Pd2LiAg3H4 (Amm2)

Pd2LiAg3H4 was modelled from PtAg2H2 (Immm; itself made from Li2PtH2 by substitution) by replacing 25% of the Ag by Li in an ordered pattern, then replacing Pt by Pd.

VASP relaxed the cell in PBEsol, with PBE PAW potentials (H, Li_sv, Pd, Ag), a 520 eV cutoff, Gaussian smearing of 0.1 eV. A copy was also relaxed with the machine-learned potential PET-OMat-S.

Computing times, on virtual CPUs of a shared server
Method | k-points | One run
PBEsol (VASP) | 7×7×7 | 2.3 min on 1 CPU
r2SCAN (VASP) | 7×7×7 | 4.8 min on 4 CPUs
PET-OMat-S | n/a | under 1 s on 1 CPU
One run is the wall time to compute the 10-atom cell from scratch, at fixed geometry with those k-points, plus any analysis of its bands, orbitals and charges, which differs between methods.

The cell's proportions changed by 26% as it relaxed. The density of states is a broadened average over interpolated bands, and can be 20% or more from the value at the Fermi level itself.

{"space_group": "Amm2 (No. 38)", "abc_angstrom": [4.393, 4.378, 11.036], "angles": [90, 90, 90], "sites": [["H", "2a", 0, 0, 0.1514], ["H", "2b", 0.5, 0, 0.653], ["H", "2b", 0.5, 0, 0.3415], ["H", "2a", 0, 0, 0.8424], ["Li", "2a", 0, 0, 0.3545], ["Ag", "2b", 0.5, 0, 0.8389], ["Ag", "2b", 0.5, 0, 0.1607], ["Ag", "2a", 0, 0, 0.6617], ["Pd", "2a", 0, 0, 0.9979], ["Pd", "2b", 0.5, 0, 0.498]]}

Method | Formation energy (eV/atom) | Volume per atom (Å³) | Bulk modulus (GPa) | Density of states at E_F (states/eV per atom)
PBEsol | −0.081 | 10.61 | n/a | 0.15
PET-OMat-S | −0.059 | 11.32 | 78 | n/a

It has no band gap in PBEsol, and the states at the Fermi level are mainly Pd d and Ag d.

At 0 K, PET-OMat-S finds it unstable, with imaginary vibration in a supercell of 80 atoms (down to 184i cm⁻¹).